Relaxed structures: Cd2ZnTe3

In Cd2ZnTe3, a fraction x of the Te atoms was replaced by S. Every composition used one cell of 12 atoms with 6 of these sites, and the atoms and the lattice relaxed.

Cd2ZnTe3 (C2), relaxed in r2SCAN (our DFT code):
{"group": "C2", "cell": {"a": 14.264, "b": 6.41, "c": 9.07, "beta": 108.06}, "sites": [["Cd", "4c", 0.0019, 0.6659, 0.7605], ["Cd", "4c", 0.1687, 0.1669, 0.5887], ["Te", "2a", 0, 0.9479, 0], ["Te", "2b", 0, 0.9093, 0.5], ["Te", "4c", 0.1652, 0.4006, 0.3211], ["Te", "4c", 0.1759, 0.4193, 0.8494], ["Zn", "4c", 0.1669, 0.1687, 0.079]]}

Cd2ZnTe3 (C2), relaxed in LDA (SIESTA):
{"group": "C2", "cell": {"a": 14.049, "b": 6.3, "c": 8.923, "beta": 108.17}, "sites": [["Cd", "4c", 0.0013, 0.6657, 0.7592], ["Cd", "4c", 0.1682, 0.1675, 0.5887], ["Te", "2a", 0, 0.945, 0], ["Te", "2b", 0, 0.9099, 0.5], ["Te", "4c", 0.1656, 0.4022, 0.323], ["Te", "4c", 0.1747, 0.4192, 0.8482], ["Zn", "4c", 0.167, 0.168, 0.0802]]}

Cd4Zn2Te5S (P1), relaxed in r2SCAN (our DFT code):
12
Lattice="6.9706 -3.1003 0.0208 7.0015 3.169 0.018 -2.7712 -0.0174 8.4875" pbc="T T T"
Te 6.998 2.853 0.088
Zn 2.281 0.911 0.736
S 4.105 -0.505 1.27
Cd 6.152 0.922 1.968
Te 8.429 -0.586 2.708
Cd 3.496 -1.96 3.35
Te 5.608 2.597 4.19
Cd 7.715 -2.001 5.031
Te 2.794 -0.637 5.784
Cd 4.88 1.107 6.464
Te 7.101 -0.464 7.317
Zn 2.047 -1.954 7.988

Cd4Zn2Te5S (P1), relaxed in LDA (SIESTA):
12
Lattice="6.86 -3.0416 0.0166 6.8941 3.1175 0.0122 -2.7337 -0.0209 8.3508" pbc="T T T"
Te 6.886 2.796 0.082
Zn 2.253 0.878 0.731
S 4.057 -0.498 1.269
Cd 6.057 0.9 1.932
Te 8.299 -0.565 2.668
Cd 3.448 -1.921 3.288
Te 5.532 2.559 4.111
Cd 7.591 -1.951 4.949
Te 2.745 -0.629 5.674
Cd 4.785 1.099 6.335
Te 6.961 -0.45 7.19
Zn 1.998 -1.916 7.857

Cd4Zn2Te3S3 (C2), relaxed in r2SCAN (our DFT code):
{"group": "C2", "cell": {"a": 13.417, "b": 6.07, "c": 8.579, "beta": 107.39}, "sites": [["Cd", "4c", 0.0116, 0.6658, 0.7507], ["Cd", "4c", 0.1595, 0.1695, 0.6019], ["S", "2b", 0, 0.9109, 0.5], ["S", "4c", 0.1777, 0.4192, 0.8556], ["Te", "2a", 0, 0.9488, 0], ["Te", "4c", 0.1657, 0.3986, 0.322], ["Zn", "4c", 0.1782, 0.167, 0.0691]]}

Cd4Zn2Te3S3 (C2), relaxed in LDA (SIESTA):
{"group": "C2", "cell": {"a": 13.237, "b": 5.961, "c": 8.453, "beta": 107.66}, "sites": [["Cd", "4c", 0.0107, 0.6663, 0.7493], ["Cd", "4c", 0.1593, 0.1697, 0.6026], ["S", "2b", 0, 0.9119, 0.5], ["S", "4c", 0.1756, 0.4195, 0.8532], ["Te", "2a", 0, 0.9479, 0], ["Te", "4c", 0.166, 0.3983, 0.3232], ["Zn", "4c", 0.1794, 0.1663, 0.0689]]}

Cd4Zn2TeS5 (C2), relaxed in r2SCAN (our DFT code):
{"group": "C2", "cell": {"a": 13.046, "b": 5.828, "c": 8.187, "beta": 107.67}, "sites": [["Cd", "4c", 0.0006, 0.6436, 0.2525], ["Cd", "4c", 0.1681, 0.161, 0.5888], ["S", "2b", 0, 0.9087, 0.5], ["S", "4c", 0.17, 0.3983, 0.3268], ["S", "4c", 0.1775, 0.4223, 0.8476], ["Te", "2a", 0, 0.9588, 0], ["Zn", "4c", 0.1812, 0.191, 0.0868]]}

Cd4Zn2TeS5 (C2), relaxed in LDA (SIESTA):
{"group": "C2", "cell": {"a": 12.866, "b": 5.74, "c": 8.052, "beta": 107.77}, "sites": [["Cd", "4c", 0.0008, 0.6431, 0.2526], ["Cd", "4c", 0.1676, 0.1598, 0.5876], ["S", "2b", 0, 0.908, 0.5], ["S", "4c", 0.1699, 0.4003, 0.3284], ["S", "4c", 0.176, 0.421, 0.8449], ["Te", "2a", 0, 0.9598, 0], ["Zn", "4c", 0.183, 0.1919, 0.0884]]}

Cd2ZnS3 (C2), relaxed in PBEsol (our DFT code):
{"group": "C2", "cell": {"a": 12.587, "b": 5.669, "c": 8.02, "beta": 107.86}, "sites": [["Cd", "4c", 0.003, 0.6657, 0.7625], ["Cd", "4c", 0.1695, 0.1676, 0.5898], ["S", "2a", 0, 0.9538, 0], ["S", "2b", 0, 0.9086, 0.5], ["S", "4c", 0.1644, 0.3975, 0.3185], ["S", "4c", 0.1783, 0.4191, 0.8531], ["Zn", "4c", 0.1667, 0.1689, 0.0786]]}

Cd2ZnS3 (C2), relaxed in LDA (SIESTA):
{"group": "C2", "cell": {"a": 12.505, "b": 5.634, "c": 7.959, "beta": 107.93}, "sites": [["Cd", "4c", 0.0025, 0.6658, 0.7623], ["Cd", "4c", 0.1691, 0.1675, 0.5896], ["S", "2a", 0, 0.9526, 0], ["S", "2b", 0, 0.9084, 0.5], ["S", "4c", 0.1647, 0.3985, 0.3195], ["S", "4c", 0.1774, 0.4192, 0.8519], ["Zn", "4c", 0.167, 0.1686, 0.0789]]}
